Hexagonal NbLuSe2 from first principles

This crystal was modelled from NbInSe2 (P-6m2) by replacing In by Lu.

Method
The geometry is from PBEsol (VASP, 450 eV cutoff) under symmetry constraints. Values from the machine-learned potential PET-OMAD-S follow a separate relaxation.

Computing times, on virtual CPUs of a shared server
Method | k-points | One run
PBEsol (VASP) | 14×14×5 | 2.8 min on 1 CPU
PET-OMAD-S | n/a | under 1 s on 1 CPU
One run is the wall time to compute the 4-atom cell from scratch, at fixed geometry with those k-points, plus any analysis of its bands, orbitals and charges, which differs between methods.

A machine-learned potential finds that this structure, once disturbed, distorts and gains at least 240 meV per atom.

Properties
Property | Method and value
Formation energy (eV/atom) | PBEsol gives −0.837, PET-OMAD-S gives −0.797
Volume per atom (Å³) | PBEsol gives 22.81, PET-OMAD-S gives 22.92

It has no band gap in PBEsol. Local-orbital BLYP in the program SIESTA disagrees on the volume per atom, giving 25.42 Å³.

Stability
At 0 K, PET-OMAD-S finds it unstable, with imaginary vibration at the zone centre (down to 51i cm⁻¹).

Structure
data_NbLuSe2
_symmetry_space_group_name_H-M 'P-6m2'
_symmetry_Int_Tables_number 187
_cell_length_a 3.458
_cell_length_b 3.458
_cell_length_c 8.807
_cell_angle_alpha 90
_cell_angle_beta 90
_cell_angle_gamma 120
loop_
_atom_site_label
_atom_site_fract_x
_atom_site_fract_y
_atom_site_fract_z
Se1 0.6667 0.3333 0.3125
Nb1 0 0 0.5
Lu1 0.6667 0.3333 0

Nb has 6 Se at 2.59 Å.